Relaxed structures: FeNi2ZnAl2

A uniaxial stress strained FeNi2ZnAl2 along [001]. Positive strain is tensile. Indices refer to the conventional cell of the ordered crystal (Pm). The atoms and the rest of the lattice relaxed, so that the only stress is the imposed one.

FeNi2ZnAl2 (Pm), -1% uniaxial strain along [001], spin-polarized, relaxed in PBE (VASP):
{"group": "Pm", "cell": {"a": 6.34, "b": 2.966, "c": 8.014, "beta": 107.63}, "sites": [["Al", "1b", 0.0058, 0.5, 0.2524], ["Al", "1b", 0.3372, 0.5, 0.0887], ["Al", "1b", 0.3392, 0.5, 0.5804], ["Al", "1b", 0.992, 0.5, 0.7479], ["Fe", "1a", 0.3279, 0, 0.3308], ["Fe", "1a", 0.6684, 0, 0.6679], ["Ni", "1a", 0.0033, 0, 0.0002], ["Ni", "1a", 0.004, 0, 0.5025], ["Ni", "1a", 0.3216, 0, 0.8318], ["Ni", "1a", 0.6732, 0, 0.1665], ["Zn", "1b", 0.6622, 0.5, 0.9161], ["Zn", "1b", 0.665, 0.5, 0.4147]]}

FeNi2ZnAl2 (Pm), +1% uniaxial strain along [001], spin-polarized, relaxed in PBE (VASP):
{"group": "Pm", "cell": {"a": 6.377, "b": 2.915, "c": 8.176, "beta": 107.83}, "sites": [["Al", "1b", 0.0053, 0.5, 0.2524], ["Al", "1b", 0.337, 0.5, 0.089], ["Al", "1b", 0.339, 0.5, 0.5793], ["Al", "1b", 0.993, 0.5, 0.7482], ["Fe", "1a", 0.3271, 0, 0.3306], ["Fe", "1a", 0.6686, 0, 0.6681], ["Ni", "1a", 0.0038, 0, 0.0003], ["Ni", "1a", 0.0043, 0, 0.5027], ["Ni", "1a", 0.3224, 0, 0.8313], ["Ni", "1a", 0.6723, 0, 0.1668], ["Zn", "1b", 0.6626, 0.5, 0.9164], ["Zn", "1b", 0.6647, 0.5, 0.4149]]}

FeNi2ZnAl2 (Pm), +2% uniaxial strain along [001], spin-polarized, relaxed in PBE (VASP):
{"group": "Pm", "cell": {"a": 6.403, "b": 2.891, "c": 8.257, "beta": 108.09}, "sites": [["Al", "1b", 0.0047, 0.5, 0.2521], ["Al", "1b", 0.3366, 0.5, 0.0893], ["Al", "1b", 0.3387, 0.5, 0.5791], ["Al", "1b", 0.994, 0.5, 0.7484], ["Fe", "1a", 0.3267, 0, 0.3308], ["Fe", "1a", 0.6689, 0, 0.6679], ["Ni", "1a", 0.004, 0, 0.0001], ["Ni", "1a", 0.0044, 0, 0.5027], ["Ni", "1a", 0.3232, 0, 0.8313], ["Ni", "1a", 0.6714, 0, 0.167], ["Zn", "1b", 0.663, 0.5, 0.9166], ["Zn", "1b", 0.6644, 0.5, 0.4148]]}

FeNi2ZnAl2 (Pm), +2% uniaxial strain along [001], other dimensions held, spin-polarized, relaxed in PBE (VASP):
{"group": "Pm", "cell": {"a": 6.368, "b": 2.94, "c": 8.257, "beta": 108.02}, "sites": [["Al", "1b", 0.005, 0.5, 0.2524], ["Al", "1b", 0.3368, 0.5, 0.0895], ["Al", "1b", 0.3386, 0.5, 0.5789], ["Al", "1b", 0.9936, 0.5, 0.7484], ["Fe", "1a", 0.327, 0, 0.3305], ["Fe", "1a", 0.6686, 0, 0.668], ["Ni", "1a", 0.0039, 0, 0.0002], ["Ni", "1a", 0.0044, 0, 0.503], ["Ni", "1a", 0.3227, 0, 0.8315], ["Ni", "1a", 0.672, 0, 0.1666], ["Zn", "1b", 0.6627, 0.5, 0.9163], ["Zn", "1b", 0.6647, 0.5, 0.4148]]}
